Relaxed structures from a DFT study of Sc on C's site in C (Fd-3m)

They can include metastable forms, forms that only their symmetry keeps from distorting, and reference structures, such as a clean host or a free molecule. Many lattices were held, and may come from another functional.

A supercell with the defect (63 C and 1 Sc atoms, charge +1), relaxed in r2SCAN:
64
Lattice="0 0 7.1222 0 -7.1222 0 7.1222 0 0" pbc="T T T"
Sc 0.028 -6.677 0.445
C 3.999 -6.677 0.445
C 2.244 -4.887 0.438
C 0.457 -3.116 0.445
C 3.997 -3.116 0.445
C 5.766 -1.388 0.407
C 5.766 -4.844 0.483
C 2.244 -1.345 0.451
C 3.115 -5.783 1.339
C 1.347 -3.992 1.339
C 3.131 -2.231 1.326
C 6.689 -2.23 1.327
C 4.896 -0.429 1.319
C 4.862 -3.969 1.354
C 1.455 -0.534 1.424
C 6.477 -5.474 1.647
C 2.244 -6.684 2.235
C 3.99 -4.887 2.235
C 2.234 -3.109 2.226
C 5.785 -3.095 2.234
C 0.473 -1.344 2.234
C 4.015 -1.329 2.219
C 5.766 -6.639 2.278
C 0.466 -4.83 2.292
C 1.347 -5.783 3.129
C 3.111 -4.001 3.121
C 1.337 -2.234 3.124
C 4.896 -2.218 3.108
C 3.131 -0.436 3.121
C 6.689 -0.437 3.119
C 4.862 -5.768 3.153
C 6.68 -3.961 3.161
C 0.457 -6.677 4.006
C 3.997 -6.677 4.006
C 2.234 -4.896 4.013
C 5.785 -4.888 4.027
C 0.46 -3.116 4.006
C 4.007 -3.116 4.006
C 2.234 -1.336 3.999
C 5.785 -1.344 3.985
C 3.131 -5.796 4.891
C 6.689 -5.795 4.892
C 1.337 -3.998 4.888
C 4.896 -4.014 4.904
C 6.68 -2.271 4.851
C 3.111 -2.231 4.891
C 4.862 -0.464 4.859
C 1.347 -0.449 4.882
C 5.766 -6.715 5.734
C 0.466 -1.402 5.72
C 2.244 -6.671 5.777
C 0.473 -4.888 5.778
C 4.015 -4.903 5.793
C 2.234 -3.123 5.786
C 5.785 -3.137 5.778
C 3.99 -1.345 5.777
C 6.477 -0.758 6.364
C 1.455 -5.698 6.588
C 4.896 -5.803 6.693
C 3.131 -4.001 6.686
C 6.689 -4.002 6.685
C 4.862 -2.263 6.658
C 1.347 -2.24 6.673
C 3.115 -0.449 6.673

A supercell with the defect (215 C and 1 Sc atoms, charge +1), relaxed in r2SCAN:
216
Lattice="0 0 10.6834 0 -10.6834 0 10.6834 0 0" pbc="T T T"
Sc 0.02 -10.245 0.439
C 4.007 -10.237 0.446
C 7.556 -10.239 0.445
C 5.785 -8.456 0.447
C 2.249 -8.439 0.44
C 4.018 -6.665 0.446
C 7.551 -6.66 0.449
C 2.231 -4.896 0.445
C 5.785 -4.896 0.445
C 9.346 -4.896 0.445
C 0.451 -3.126 0.437
C 4.017 -3.126 0.445
C 7.55 -3.134 0.442
C 9.32 -1.397 0.402
C 5.784 -1.337 0.443
C 9.326 -8.398 0.487
C 0.452 -6.666 0.454
C 2.246 -1.349 0.453
C 3.122 -9.344 1.339
C 6.668 -9.342 1.341
C 4.898 -7.562 1.339
C 1.346 -7.545 1.345
C 3.124 -5.78 1.338
C 6.668 -5.777 1.34
C 10.238 -5.776 1.342
C 1.341 -4.008 1.336
C 4.902 -4.007 1.335
C 8.454 -4.007 1.334
C 3.134 -2.244 1.329
C 6.676 -2.225 1.331
C 10.248 -2.239 1.325
C 4.897 -0.444 1.336
C 8.452 -0.431 1.32
C 8.415 -7.52 1.363
C 1.452 -0.529 1.429
C 10.045 -9.033 1.651
C 2.249 -10.244 2.244
C 5.785 -10.236 2.228
C 4.009 -8.455 2.228
C 7.545 -8.442 2.241
C 2.234 -6.665 2.232
C 5.782 -6.67 2.23
C 9.341 -6.644 2.249
C 0.448 -4.891 2.229
C 4.01 -4.892 2.228
C 7.563 -4.889 2.229
C 2.231 -3.12 2.226
C 5.788 -3.113 2.226
C 9.349 -3.115 2.222
C 0.471 -1.347 2.24
C 4.012 -1.335 2.227
C 7.573 -1.333 2.223
C 9.326 -10.196 2.286
C 0.465 -8.378 2.305
C 1.346 -9.339 3.139
C 4.898 -9.344 3.121
C 3.121 -7.563 3.121
C 6.664 -7.556 3.128
C 1.34 -5.775 3.124
C 4.895 -5.782 3.119
C 8.451 -5.769 3.128
C 3.12 -4.005 3.117
C 6.676 -4 3.116
C 10.241 -4.003 3.118
C 1.336 -2.242 3.132
C 4.899 -2.224 3.115
C 8.463 -2.221 3.112
C 3.137 -0.437 3.136
C 6.676 -0.44 3.116
C 10.25 -0.434 3.13
C 8.415 -9.32 3.163
C 10.236 -7.501 3.182
C 0.452 -10.229 4.017
C 4.018 -10.238 4.018
C 7.551 -10.235 4.024
C 2.234 -8.451 4.018
C 5.782 -8.453 4.013
C 9.341 -8.434 4.039
C 4.008 -6.673 4.01
C 7.563 -6.669 4.014
C 0.45 -6.644 4.039
C 2.231 -4.892 4.009
C 5.786 -4.893 4.008
C 9.347 -4.888 4.012
C 0.45 -3.123 4.013
C 4.009 -3.114 4.005
C 7.568 -3.113 4.003
C 2.232 -1.335 4.011
C 5.788 -1.335 4.004
C 9.349 -1.331 4.006
C 3.124 -9.345 4.904
C 6.668 -9.343 4.907
C 10.238 -9.341 4.907
C 1.34 -7.559 4.908
C 4.895 -7.564 4.902
C 8.451 -7.556 4.914
C 3.119 -5.784 4.899
C 6.674 -5.783 4.901
C 10.239 -5.772 4.911
C 1.338 -4.008 4.9
C 4.897 -4.005 4.896
C 8.456 -4.004 4.894
C 3.12 -2.226 4.896
C 6.676 -2.225 4.891
C 10.24 -2.227 4.894
C 1.341 -0.444 4.899
C 4.902 -0.443 4.899
C 8.454 -0.443 4.898
C 2.231 -10.238 5.787
C 5.785 -10.238 5.787
C 9.346 -10.238 5.787
C 0.448 -8.454 5.793
C 4.01 -8.455 5.791
C 7.563 -8.454 5.794
C 2.231 -6.674 5.791
C 5.786 -6.676 5.79
C 9.347 -6.672 5.796
C 0.447 -4.896 5.787
C 4.008 -4.896 5.787
C 7.566 -4.896 5.787
C 2.231 -3.118 5.783
C 5.786 -3.117 5.783
C 9.346 -3.121 5.778
C 0.448 -1.339 5.781
C 4.009 -1.337 5.783
C 7.562 -1.339 5.779
C 1.341 -9.347 6.675
C 4.902 -9.348 6.676
C 8.454 -9.349 6.676
C 3.12 -7.566 6.679
C 6.676 -7.567 6.683
C 10.241 -7.565 6.68
C 1.338 -5.783 6.675
C 4.897 -5.787 6.678
C 8.456 -5.789 6.68
C 3.118 -4.007 6.676
C 6.674 -4.01 6.673
C 10.239 -4.02 6.663
C 1.34 -2.233 6.666
C 4.894 -2.228 6.673
C 8.449 -2.237 6.658
C 10.238 -0.451 6.666
C 3.123 -0.446 6.672
C 6.667 -0.449 6.667
C 7.55 -10.241 7.549
C 0.45 -3.148 7.535
C 9.339 -1.359 7.533
C 0.451 -10.246 7.557
C 4.017 -10.238 7.558
C 2.231 -8.457 7.564
C 5.788 -8.457 7.57
C 9.349 -8.461 7.568
C 0.45 -6.67 7.561
C 4.009 -6.678 7.569
C 7.568 -6.68 7.571
C 2.231 -4.9 7.565
C 5.786 -4.9 7.566
C 9.346 -4.906 7.562
C 4.007 -3.119 7.564
C 7.562 -3.124 7.559
C 2.233 -1.341 7.557
C 5.781 -1.34 7.56
C 3.134 -9.354 8.439
C 10.248 -9.359 8.444
C 1.336 -7.551 8.441
C 8.449 -4.025 8.446
C 10.233 -2.293 8.39
C 6.662 -2.237 8.446
C 1.343 -0.452 8.437
C 8.412 -0.473 8.407
C 6.676 -9.352 8.458
C 4.899 -7.569 8.459
C 8.463 -7.572 8.462
C 3.12 -5.788 8.457
C 6.676 -5.792 8.458
C 10.24 -5.79 8.456
C 1.34 -4.017 8.45
C 4.894 -4.01 8.455
C 3.119 -2.229 8.455
C 4.897 -0.448 8.453
C 9.32 -10.281 9.286
C 2.246 -10.23 9.335
C 5.784 -10.24 9.346
C 4.012 -8.457 9.348
C 0.471 -8.444 9.336
C 2.232 -6.673 9.348
C 5.788 -6.679 9.348
C 0.448 -4.902 9.345
C 4.009 -4.9 9.346
C 7.562 -4.904 9.344
C 9.339 -3.15 9.325
C 2.233 -3.126 9.342
C 5.781 -3.123 9.344
C 0.459 -1.413 9.27
C 7.542 -1.352 9.331
C 4.007 -1.337 9.346
C 7.573 -8.46 9.35
C 9.349 -6.678 9.352
C 10.026 -0.77 9.913
C 1.452 -9.254 10.154
C 4.897 -9.348 10.239
C 6.676 -7.568 10.243
C 10.25 -7.553 10.25
C 3.137 -7.547 10.246
C 1.341 -5.784 10.239
C 4.902 -5.784 10.24
C 8.454 -5.786 10.24
C 3.123 -4.012 10.237
C 6.667 -4.016 10.234
C 10.238 -4.017 10.232
C 8.412 -2.276 10.21
C 1.343 -2.246 10.231
C 4.897 -2.23 10.236
C 6.668 -0.45 10.233
C 3.12 -0.446 10.237
C 8.452 -9.363 10.252

A supercell with the defect (63 C and 1 Sc atoms, charge +1), relaxed in HSE06 with r2SCAN's correction to the forces for the k-mesh:
64
Lattice="0 0 7.0868 0 -7.0868 0 7.0868 0 0" pbc="T T T"
Sc 0.004 -6.645 0.442
C 3.978 -6.645 0.442
C 2.232 -4.863 0.436
C 0.455 -3.101 0.442
C 3.977 -3.101 0.442
C 5.736 -1.383 0.406
C 2.232 -1.34 0.448
C 5.736 -4.819 0.478
C 3.097 -5.754 1.333
C 1.34 -3.972 1.333
C 4.837 -3.949 1.349
C 3.113 -2.218 1.32
C 6.654 -2.218 1.323
C 4.869 -0.427 1.314
C 1.439 -0.525 1.413
C 6.443 -5.443 1.644
C 2.232 -6.651 2.224
C 3.971 -4.863 2.224
C 2.223 -3.093 2.214
C 5.757 -3.081 2.222
C 0.469 -1.339 2.223
C 3.995 -1.324 2.208
C 5.736 -6.609 2.267
C 0.469 -4.806 2.281
C 1.34 -5.754 3.115
C 4.837 -5.738 3.138
C 3.094 -3.98 3.106
C 6.646 -3.941 3.146
C 1.329 -2.221 3.109
C 4.87 -2.206 3.094
C 3.113 -0.433 3.106
C 6.654 -0.435 3.106
C 0.455 -6.645 3.985
C 3.977 -6.645 3.985
C 2.223 -4.872 3.994
C 5.757 -4.865 4.006
C 0.459 -3.101 3.985
C 3.988 -3.101 3.985
C 2.223 -1.33 3.977
C 5.757 -1.338 3.965
C 6.646 -2.259 4.828
C 4.837 -0.461 4.836
C 3.113 -5.766 4.869
C 6.654 -5.764 4.869
C 1.329 -3.978 4.865
C 4.87 -3.993 4.881
C 3.094 -2.219 4.868
C 1.34 -0.445 4.859
C 5.736 -6.681 5.704
C 2.232 -6.639 5.747
C 0.469 -4.864 5.748
C 5.757 -3.121 5.749
C 0.469 -1.397 5.69
C 3.971 -1.339 5.747
C 3.995 -4.879 5.763
C 2.223 -3.11 5.757
C 6.443 -0.756 6.331
C 1.439 -5.674 6.561
C 4.837 -2.251 6.625
C 1.34 -2.228 6.641
C 3.097 -0.446 6.641
C 4.869 -5.773 6.66
C 3.113 -3.981 6.654
C 6.654 -3.981 6.652

A supercell with the defect (63 C and 1 Sc atoms, charge +1), relaxed in PBEsol with r2SCAN's correction to the forces for the k-mesh:
64
Lattice="0 0 7.1099 0 -7.1099 0 7.1099 0 0" pbc="T T T"
C 3.994 -6.645 0.439
C 2.214 -4.878 0.435
C 5.752 -4.846 0.449
C 0.442 -3.109 0.439
C 3.983 -3.113 0.44
C 5.717 -1.356 0.394
Sc 0.341 -7.087 0.547
C 2.27 -1.339 0.47
C 3.116 -5.756 1.336
C 1.331 -3.99 1.334
C 4.865 -3.964 1.321
C 3.138 -2.242 1.347
C 6.679 -2.214 1.313
C 4.881 -0.419 1.319
C 6.55 -5.597 1.444
C 1.656 -0.643 1.638
C 5.764 -6.621 2.228
C 0.435 -4.854 2.232
C 3.999 -4.869 2.22
C 2.227 -3.118 2.229
C 5.774 -3.091 2.21
C 4.017 -1.326 2.223
C 2.278 -6.627 2.277
C 0.486 -1.357 2.279
C 1.328 -5.752 3.126
C 4.868 -5.764 3.123
C 3.105 -3.995 3.116
C 6.655 -3.97 3.121
C 4.887 -2.21 3.101
C 6.67 -0.422 3.113
C 1.345 -2.252 3.154
C 3.146 -0.442 3.153
C 0.443 -6.646 3.998
C 3.991 -6.638 3.999
C 2.216 -4.873 4.008
C 5.768 -4.873 3.991
C 0.445 -3.114 4.007
C 3.994 -3.102 3.996
C 2.226 -1.332 4.016
C 5.765 -1.326 3.974
C 4.838 -0.441 4.845
C 3.108 -5.768 4.885
C 6.655 -5.754 4.874
C 1.316 -3.983 4.895
C 4.873 -3.995 4.884
C 3.097 -2.218 4.896
C 6.632 -2.242 4.855
C 1.328 -0.424 4.88
C 5.715 -6.626 5.71
C 0.427 -1.332 5.729
C 2.227 -6.639 5.765
C 0.444 -4.875 5.774
C 3.983 -4.873 5.775
C 2.21 -3.098 5.782
C 5.759 -3.119 5.765
C 3.976 -1.332 5.767
C 6.364 -0.635 6.331
C 1.387 -5.708 6.594
C 4.839 -2.252 6.647
C 4.867 -5.749 6.666
C 3.097 -3.984 6.675
C 6.654 -3.99 6.659
C 1.317 -2.208 6.678
C 3.111 -0.426 6.666

A supercell with the defect (63 C and 1 Sc atoms, charge +1), relaxed in PBEsol with r2SCAN's correction to the forces for the k-mesh:
64
Lattice="0 0 7.1099 0 -7.1099 0 7.1099 0 0" pbc="T T T"
Sc 0.025 -6.666 0.444
C 3.991 -6.666 0.444
C 2.239 -4.879 0.44
C 0.456 -3.111 0.444
C 3.99 -3.111 0.444
C 5.755 -1.384 0.409
C 2.239 -1.344 0.447
C 5.755 -4.839 0.478
C 3.108 -5.772 1.338
C 1.343 -3.985 1.338
C 3.123 -2.226 1.326
C 6.675 -2.224 1.326
C 4.885 -0.428 1.319
C 4.852 -3.962 1.353
C 1.452 -0.532 1.423
C 6.458 -5.46 1.649
C 2.239 -6.67 2.231
C 3.984 -4.879 2.231
C 2.23 -3.103 2.222
C 5.775 -3.091 2.229
C 0.469 -1.342 2.229
C 4.007 -1.328 2.215
C 5.755 -6.632 2.271
C 0.469 -4.823 2.287
C 1.343 -5.772 3.125
C 4.852 -5.757 3.148
C 3.104 -3.993 3.117
C 1.333 -2.229 3.119
C 4.885 -2.213 3.104
C 3.123 -0.435 3.116
C 6.675 -0.436 3.115
C 6.666 -3.953 3.157
C 0.456 -6.666 3.998
C 3.99 -6.666 3.998
C 2.23 -4.888 4.007
C 5.775 -4.881 4.019
C 0.46 -3.111 3.998
C 4.001 -3.111 3.998
C 2.23 -1.335 3.99
C 5.775 -1.342 3.978
C 6.666 -2.266 4.844
C 3.123 -5.784 4.884
C 6.675 -5.784 4.886
C 1.333 -3.991 4.881
C 4.885 -4.006 4.897
C 3.104 -2.226 4.883
C 4.852 -0.463 4.852
C 1.343 -0.448 4.875
C 5.755 -6.701 5.726
C 0.469 -1.4 5.71
C 2.239 -6.663 5.766
C 0.469 -4.881 5.768
C 4.007 -4.895 5.782
C 2.23 -3.12 5.775
C 5.775 -3.132 5.768
C 3.984 -1.344 5.766
C 6.458 -0.759 6.351
C 1.452 -5.687 6.578
C 4.852 -2.258 6.647
C 4.885 -5.791 6.682
C 3.123 -3.993 6.675
C 6.675 -3.995 6.674
C 1.343 -2.235 6.662
C 3.108 -0.447 6.662
